Relaxed structures: CoNiCu

In CoNiCu, every Co atom was replaced by Al or Ru. Each began in the structure of CoNiCu, and the atoms and the lattice relaxed within its symmetry.

RuNiCu (P3m1), relaxed in PBEsol (VASP):
{"group": "P3m1", "cell": {"a": 2.578, "c": 6.207}, "sites": [["Cu", "1c", "2/3", "1/3", 0.3241], ["Ni", "1b", "1/3", "2/3", 0], ["Ru", "1a", 0, 0, 0.6758]]}

RuNiCu (P3m1), held on the lattice of CoNiCu, relaxed in PBEsol (VASP):
{"group": "P3m1", "cell": {"a": 2.462, "c": 6.098}, "sites": [["Cu", "1c", "2/3", "1/3", 0.3232], ["Ni", "1b", "1/3", "2/3", 0.003], ["Ru", "1a", 0, 0, 0.6738]]}
